Relaxed structures: Co8SiN

In Co8SiN, every Si atom was replaced by B, P or Ge. Each began in the structure of Co8SiN, and the atoms and the lattice relaxed within its symmetry.

Co8SiN (P-42m), spin-polarized, unstable to distortion according to a learned potential, relaxed in PBEsol (VASP):
{"group": "P-42m", "cell": {"a": 3.402, "c": 9.749}, "sites": [["Co", "4n", 0.2495, 0.2495, 0.3048], ["Co", "4n", 0.2548, 0.2548, 0.8725], ["N", "1a", 0, 0, 0], ["Si", "1c", 0, 0, 0.5]]}

Co8PN (P-42m), spin-polarized, unstable to distortion according to a learned potential, relaxed in PBEsol (VASP):
{"group": "P-42m", "cell": {"a": 3.442, "c": 9.409}, "sites": [["Co", "4n", 0.2487, 0.2487, 0.3107], ["Co", "4n", 0.2572, 0.2572, 0.8708], ["N", "1a", 0, 0, 0], ["P", "1c", 0, 0, 0.5]]}
